Relaxed structures: Mg3HfPd4

One point defect at a time was put into Mg3HfPd4: Mg-on-Pd antisite (next to 8 Mg and 6 Pd); Hf vacancy. The perfect cell has 32 atoms. Its lattice was held, and the atoms relaxed.

Mg3HfPd4 (P4/mmm), relaxed in BEEF-vdW (VASP):
{"group": "P4/mmm", "cell": {"a": 3.307, "c": 12.635}, "sites": [["Hf", "1b", 0, 0, 0.5], ["Mg", "1a", 0, 0, 0], ["Mg", "2g", 0, 0, 0.2435], ["Pd", "2h", 0.5, 0.5, 0.1233], ["Pd", "2h", 0.5, 0.5, 0.375]]}

A neutral Mg-on-Pd antisite (next to 8 Mg and 6 Pd) in Mg3HfPd4 (P4/mmm), 32-atom cell, relaxed in r2SCAN (VASP):
{"group": "I4mm", "cell": {"a": 6.525, "c": 24.808}, "sites": [["Hf", "8c", 0.248, 0.248, 0.5006], ["Mg", "2a", 0, 0, 0.3097], ["Mg", "8c", 0.2372, 0.2372, 0.7477], ["Mg", "8c", 0.2395, 0.2395, 0.8735], ["Mg", "8c", 0.2434, 0.2434, 0.1284], ["Pd", "2a", 0, 0, 0.0603], ["Pd", "2a", 0, 0, 0.194], ["Pd", "2a", 0, 0, 0.4348], ["Pd", "2a", 0, 0, 0.5642], ["Pd", "2a", 0, 0, 0.6833], ["Pd", "2a", 0, 0, 0.8114], ["Pd", "2a", 0, 0, 0.9399], ["Pd", "4b", 0, 0.5, 0.0633], ["Pd", "4b", 0, 0.5, 0.1876], ["Pd", "4b", 0, 0.5, 0.3114], ["Pd", "4b", 0, 0.5, 0.4384]]}

A neutral Mg-on-Pd antisite (next to 8 Mg and 6 Pd) in Mg3HfPd4 (P4/mmm), 32-atom cell, relaxed in PBEsol (VASP):
{"group": "I4mm", "cell": {"a": 6.502, "c": 24.662}, "sites": [["Hf", "8c", 0.2479, 0.2479, 0.5007], ["Mg", "2a", 0, 0, 0.3097], ["Mg", "8c", 0.2371, 0.2371, 0.7476], ["Mg", "8c", 0.2396, 0.2396, 0.8738], ["Mg", "8c", 0.2433, 0.2433, 0.1281], ["Pd", "2a", 0, 0, 0.0599], ["Pd", "2a", 0, 0, 0.1938], ["Pd", "2a", 0, 0, 0.4354], ["Pd", "2a", 0, 0, 0.5641], ["Pd", "2a", 0, 0, 0.6829], ["Pd", "2a", 0, 0, 0.8116], ["Pd", "2a", 0, 0, 0.9404], ["Pd", "4b", 0, 0.5, 0.063], ["Pd", "4b", 0, 0.5, 0.1875], ["Pd", "4b", 0, 0.5, 0.3115], ["Pd", "4b", 0, 0.5, 0.4387]]}

A neutral Mg-on-Pd antisite (next to 8 Mg and 6 Pd) in Mg3HfPd4 (P4/mmm), 32-atom cell, relaxed in BEEF-vdW (VASP):
{"group": "I4mm", "cell": {"a": 6.614, "c": 25.27}, "sites": [["Hf", "8c", 0.2481, 0.2481, 0.5007], ["Mg", "2a", 0, 0, 0.3099], ["Mg", "8c", 0.2373, 0.2373, 0.7478], ["Mg", "8c", 0.24, 0.24, 0.874], ["Mg", "8c", 0.2437, 0.2437, 0.1277], ["Pd", "2a", 0, 0, 0.0604], ["Pd", "2a", 0, 0, 0.1944], ["Pd", "2a", 0, 0, 0.4348], ["Pd", "2a", 0, 0, 0.5634], ["Pd", "2a", 0, 0, 0.6829], ["Pd", "2a", 0, 0, 0.8117], ["Pd", "2a", 0, 0, 0.9404], ["Pd", "4b", 0, 0.5, 0.0629], ["Pd", "4b", 0, 0.5, 0.1872], ["Pd", "4b", 0, 0.5, 0.3116], ["Pd", "4b", 0, 0.5, 0.439]]}

A neutral Hf vacancy in Mg3HfPd4 (P4/mmm), 32-atom cell, relaxed in r2SCAN (VASP):
{"group": "I4/mmm", "cell": {"a": 6.525, "c": 24.808}, "sites": [["Hf", "2b", 0, 0, 0.5], ["Hf", "4c", 0, 0.5, 0], ["Mg", "4d", 0, 0.5, 0.25], ["Mg", "4e", 0, 0, 0.124], ["Mg", "4e", 0, 0, 0.2502], ["Mg", "4e", 0, 0, 0.3728], ["Mg", "8g", 0, 0.5, 0.1282], ["Pd", "16m", 0.2472, 0.2472, 0.4379], ["Pd", "16m", 0.2481, 0.2481, 0.1877]]}

A neutral Hf vacancy in Mg3HfPd4 (P4/mmm), 32-atom cell, relaxed in PBEsol (VASP):
{"group": "I4/mmm", "cell": {"a": 6.502, "c": 24.662}, "sites": [["Hf", "2b", 0, 0, 0.5], ["Hf", "4c", 0, 0.5, 0], ["Mg", "4d", 0, 0.5, 0.25], ["Mg", "4e", 0, 0, 0.1235], ["Mg", "4e", 0, 0, 0.2502], ["Mg", "4e", 0, 0, 0.3729], ["Mg", "8g", 0, 0.5, 0.1279], ["Pd", "16m", 0.2473, 0.2473, 0.4384], ["Pd", "16m", 0.2479, 0.2479, 0.1875]]}

A neutral Hf vacancy in Mg3HfPd4 (P4/mmm), 32-atom cell, relaxed in BEEF-vdW (VASP):
{"group": "I4/mmm", "cell": {"a": 6.614, "c": 25.27}, "sites": [["Hf", "2b", 0, 0, 0.5], ["Hf", "4c", 0, 0.5, 0], ["Mg", "4d", 0, 0.5, 0.25], ["Mg", "4e", 0, 0, 0.1238], ["Mg", "4e", 0, 0, 0.2502], ["Mg", "4e", 0, 0, 0.3735], ["Mg", "8g", 0, 0.5, 0.1277], ["Pd", "16m", 0.2477, 0.2477, 0.4384], ["Pd", "16m", 0.2484, 0.2484, 0.1874]]}
